Computed properties of La2Ag4SnGa (R-3m)

La2Ag4SnGa was modelled from La2Ag4InGa (R-3m; itself made from CeAg2In by substitution) by replacing In by Sn.

The geometry is from LDA (VASP, 450 eV cutoff) under symmetry constraints. Values from the machine-learned potential PET-MAD-S 1.6 follow a separate relaxation.

Computing times, on virtual CPUs of a shared server
Method | k-points | One run
LDA (VASP) | 8×8×8 | 2.7 min on 4 CPUs
PET-MAD-S 1.6 | n/a | under 1 s on 1 CPU
One run is the wall time to compute the 8-atom cell from scratch, at fixed geometry with those k-points, plus any analysis of its bands, orbitals and charges, which differs between methods.

A machine-learned potential finds that this structure, once disturbed, distorts and gains at least 28 meV per atom. The density of states is a broadened average over interpolated bands, and can be 20% or more from the value at the Fermi level itself.

Method | Formation energy (eV/atom) | Volume per atom (Å³) | Density of states at E_F (states/eV per atom)
LDA | −0.358 | 21.12 | 0.28
PET-MAD-S 1.6 | −0.352 | 22.54 | n/a

It has no band gap in LDA.

At 0 K, PET-MAD-S 1.6 finds it unstable against strain.

The crystal is trigonal (R-3m). Its primitive cell in fractional coordinates:
a, b, c = 4.936, 4.936, 8.5 Å; α, β, γ = 90°, 106.88°, 120°
Ga 0 0 0
Ag 0.2377 0.1188 0.3565
Ag 0.7414 0.3707 0.1121
Ag 0.2586 0.6293 0.8879
Ag 0.7623 0.8812 0.6435
Sn 0 0.5 0.5
La 0.5036 0.7518 0.2553
La 0.4964 0.2482 0.7447